Relaxed structures: Hf6VCN6

The amount of W in Hf6VCN6 was varied, by putting it in place of one Hf atom (site 3 of 3) in cells of 28 and 14 atoms. In each cell the atoms and the lattice relaxed.

Hf6VCN6 (I4/mmm), relaxed in r2SCAN+SOC (our DFT code):
{"group": "I4/mmm", "cell": {"a": 3.16, "c": 31.785}, "sites": [["C", "2a", 0, 0, 0], ["Hf", "4e", 0, 0, 0.0671], ["Hf", "4e", 0, 0, 0.2144], ["Hf", "4e", 0, 0, 0.3575], ["N", "4e", 0, 0, 0.1418], ["N", "4e", 0, 0, 0.2862], ["N", "4e", 0, 0, 0.4288], ["V", "2b", 0, 0, 0.5]]}

Hf6VCN6 (I4/mmm), relaxed in optB88-vdW (CP2K):
{"group": "I4/mmm", "cell": {"a": 3.163, "c": 31.793}, "sites": [["C", "2a", 0, 0, 0], ["Hf", "4e", 0, 0, 0.0674], ["Hf", "4e", 0, 0, 0.2143], ["Hf", "4e", 0, 0, 0.3575], ["N", "4e", 0, 0, 0.1418], ["N", "4e", 0, 0, 0.286], ["N", "4e", 0, 0, 0.4288], ["V", "2b", 0, 0, 0.5]]}

W substituting for Hf (site 3 of 3) in Hf6VCN6 (I4/mmm), 8.33% W, relaxed in r2SCAN (our DFT code):
28
Lattice="-3.1488 3.1488 0 -3.1579 -3.1579 0 -1.579 -1.579 15.8467" pbc="T T T"
Hf -3.158 -3.158 2.109
Hf -3.153 -0.005 2.11
N -4.732 -1.584 2.242
N -1.579 -1.579 2.239
N -3.158 -3.158 4.496
Hf -4.732 -1.584 4.522
Hf -1.579 -1.579 4.513
N -3.153 -0.005 4.464
Hf -3.158 -3.158 6.81
N -4.732 -1.584 6.768
N -1.579 -1.579 6.768
Hf -3.153 -0.005 6.784
Hf -4.732 -1.584 9.029
N -3.158 -3.158 9.088
Hf -1.579 -1.579 9.055
N -3.153 -0.005 9.097
N -4.732 -1.584 11.318
Hf -3.158 -3.158 11.355
N -1.579 -1.579 11.362
Hf -3.153 -0.005 11.379
N -3.158 -3.158 13.605
N -3.153 -0.005 13.587
Hf -1.579 -1.579 13.715
W -4.732 -1.584 13.877
V -3.158 -3.158 15.802
C -4.732 -1.584 15.826
C -1.579 -1.579 15.833
V -3.153 -0.005 15.795

W substituting for Hf (site 3 of 3) in Hf6VCN6 (I4/mmm), 8.33% W, relaxed in PBEsol (our DFT code):
28
Lattice="-3.1367 3.1367 0 -3.1421 -3.1421 0 -1.571 -1.571 15.6661" pbc="T T T"
Hf -3.142 -3.142 2.115
Hf -3.139 -0.003 2.097
N -4.71 -1.574 2.174
N -1.571 -1.571 2.172
N -3.142 -3.142 4.438
Hf -4.71 -1.574 4.448
Hf -1.571 -1.571 4.445
N -3.139 -0.003 4.416
Hf -3.142 -3.142 6.713
N -4.71 -1.574 6.701
N -1.571 -1.571 6.704
Hf -3.139 -0.003 6.703
N -3.142 -3.142 8.98
Hf -4.71 -1.574 8.96
Hf -1.571 -1.571 8.974
N -3.139 -0.003 8.981
N -4.71 -1.574 11.224
N -1.571 -1.571 11.24
Hf -3.142 -3.142 11.25
Hf -3.139 -0.003 11.255
N -3.142 -3.142 13.489
Hf -1.571 -1.571 13.533
N -3.139 -0.003 13.493
W -4.71 -1.574 13.637
V -3.142 -3.142 15.622
C -4.71 -1.574 15.619
V -3.139 -0.003 15.624
C -1.571 -1.571 15.653

W substituting for Hf (site 3 of 3) in Hf6VCN6 (I4/mmm), 8.33% W, relaxed in r2SCAN+SOC (our DFT code):
28
Lattice="-3.1486 3.1486 0 -3.1566 -3.1566 0 -1.5783 -1.5783 15.8357" pbc="T T T"
Hf -3.157 -3.157 2.107
Hf -3.153 -0.004 2.107
N -4.731 -1.582 2.242
N -1.578 -1.578 2.239
N -3.157 -3.157 4.493
Hf -4.731 -1.582 4.52
Hf -1.578 -1.578 4.51
N -3.153 -0.004 4.462
Hf -3.157 -3.157 6.809
N -4.731 -1.582 6.762
N -1.578 -1.578 6.76
Hf -3.153 -0.004 6.783
Hf -4.731 -1.582 9.02
Hf -1.578 -1.578 9.046
N -3.157 -3.157 9.085
N -3.153 -0.004 9.094
Hf -3.157 -3.157 11.347
N -4.731 -1.582 11.31
N -1.578 -1.578 11.353
Hf -3.153 -0.004 11.37
N -3.157 -3.157 13.594
N -3.153 -0.004 13.579
Hf -1.578 -1.578 13.705
W -4.731 -1.582 13.862
V -3.157 -3.157 15.791
C -4.731 -1.582 15.814
C -1.578 -1.578 15.822
V -3.153 -0.004 15.782

W substituting for Hf (site 3 of 3) in Hf6VCN6 (I4/mmm), 16.7% W, relaxed in r2SCAN (our DFT code):
14
Lattice="0 -3.1421 0 -3.1421 0 0 1.571 -1.571 -15.7891" pbc="T T T"
Hf -1.571 -1.571 -13.704
N 0 -3.142 -13.589
N -1.571 -1.571 -11.354
Hf 0 -3.142 -11.291
N 0 -3.142 -9.008
Hf -1.571 -1.571 -9.042
Hf 0 -3.142 -6.729
N -1.571 -1.571 -6.741
N 0 -3.142 -4.439
Hf -1.571 -1.571 -4.436
N -1.571 -1.571 -2.212
W 0 -3.142 -2.023
V -1.571 -1.571 -0.118
C 0 -3.142 -0.047

W substituting for Hf (site 3 of 3) in Hf6VCN6 (I4/mmm), 16.7% W, relaxed in PBEsol (our DFT code):
14
Lattice="0 -3.1297 0 -3.1297 0 0 1.5648 -1.5648 -15.6059" pbc="T T T"
N 0 -3.13 -13.464
Hf -1.565 -1.565 -13.534
Hf 0 -3.13 -11.183
N -1.565 -1.565 -11.213
N 0 -3.13 -8.919
Hf -1.565 -1.565 -8.929
Hf 0 -3.13 -6.651
N -1.565 -1.565 -6.644
N 0 -3.13 -4.397
Hf -1.565 -1.565 -4.351
W 0 -3.13 -2.057
N -1.565 -1.565 -2.143
C 0 -3.13 -0.062
V -1.565 -1.565 -0.089

W substituting for Hf (site 3 of 3) in Hf6VCN6 (I4/mmm), 16.7% W, relaxed in r2SCAN+SOC (our DFT code):
14
Lattice="0 -3.1409 0 -3.1409 0 0 1.5705 -1.5705 -15.7852" pbc="T T T"
Hf -1.57 -1.57 -13.7
N 0 -3.141 -13.584
N -1.57 -1.57 -11.351
Hf 0 -3.141 -11.287
N 0 -3.141 -9.007
Hf -1.57 -1.57 -9.039
Hf 0 -3.141 -6.73
N -1.57 -1.57 -6.739
N 0 -3.141 -4.438
Hf -1.57 -1.57 -4.437
N -1.57 -1.57 -2.215
W 0 -3.141 -2.023
V -1.57 -1.57 -0.116
C 0 -3.141 -0.045

W substituting for Hf (site 3 of 3) in Hf6VCN6 (I4/mmm), 16.7% W, relaxed in HSE06 (our DFT code):
14
Lattice="0 -3.129 0 -3.129 0 0 1.5645 -1.5645 -15.9252" pbc="T T T"
Hf -1.564 -1.564 -13.811
N 0 -3.129 -13.671
Hf 0 -3.129 -11.383
N -1.564 -1.564 -11.449
N 0 -3.129 -9.118
Hf -1.564 -1.564 -9.121
Hf 0 -3.129 -6.838
N -1.564 -1.564 -6.808
N 0 -3.129 -4.551
Hf -1.564 -1.564 -4.496
N -1.564 -1.564 -2.29
W 0 -3.129 -1.926
V -1.564 -1.564 -0.082
C 0 -3.129 -0.007

W substituting for Hf (site 3 of 3) in Hf6VCN6 (I4/mmm), 16.7% W, relaxed in optB88-vdW (CP2K):
14
Lattice="0 -3.1481 0 -3.1481 0 0 1.574 -1.574 -15.7589" pbc="T T T"
Hf -1.574 -1.574 -13.669
N 0 -3.148 -13.568
Hf 0 -3.148 -11.278
N -1.574 -1.574 -11.326
N 0 -3.148 -9.002
Hf -1.574 -1.574 -9.019
Hf 0 -3.148 -6.721
N -1.574 -1.574 -6.719
N 0 -3.148 -4.442
Hf -1.574 -1.574 -4.415
N -1.574 -1.574 -2.199
W 0 -3.148 -2.047
C 0 -3.148 -0.052
V -1.574 -1.574 -0.098
